Relaxed structures: Au2Cu

Films of Au2Cu with (0001) faces were cut to different thicknesses. Each has the bulk's composition, and bare surfaces. Indices refer to the conventional cell of the ordered crystal (P-3m1). On the cubic axes of the simpler crystal in which Cu and Au aren't told apart, (0001) is of the type {111}. The in-plane lattice was held at the bulk's, and all atoms relaxed.

Au2Cu (P-3m1), relaxed in PBEsol (Quantum ESPRESSO):
{"group": "P-3m1", "cell": {"a": 2.825, "c": 6.649}, "sites": [["Au", "2d", "1/3", "2/3", 0.8149], ["Cu", "1b", 0, 0, 0.5]]}

The (0001) surface of Au2Cu (P-3m1), 6.6 Å film, relaxed in PBEsol (Quantum ESPRESSO):
3
Lattice="2.8251 0 0 -1.4125 2.4466 0 0 0 17.1514" pbc="T T F"
Au 1.413 0.816 6.491
Cu 0 0 8.576
Au 0 1.631 10.661

The (0001) surface of Au2Cu (P-3m1), 13.2 Å film, relaxed in PBEsol (Quantum ESPRESSO):
6
Lattice="2.8251 0 0 -1.4125 2.4466 0 0 0 23.7464" pbc="T T F"
Au 1.413 0.816 6.475
Cu 0 0 8.556
Au 0 1.631 10.64
Au 1.413 0.816 13.106
Cu 0 0 15.19
Au 0 1.631 17.272

The (0001) surface of Au2Cu (P-3m1), 19.8 Å film, relaxed in PBEsol (Quantum ESPRESSO):
9
Lattice="2.8251 0 0 -1.4125 2.4466 0 0 0 30.3414" pbc="T T F"
Au 1.413 0.816 6.42
Cu 0 0 8.509
Au 0 1.631 10.599
Au 1.413 0.816 13.072
Cu 0 0 15.171
Au 0 1.631 17.269
Au 1.413 0.816 19.743
Cu 0 0 21.832
Au 0 1.631 23.921
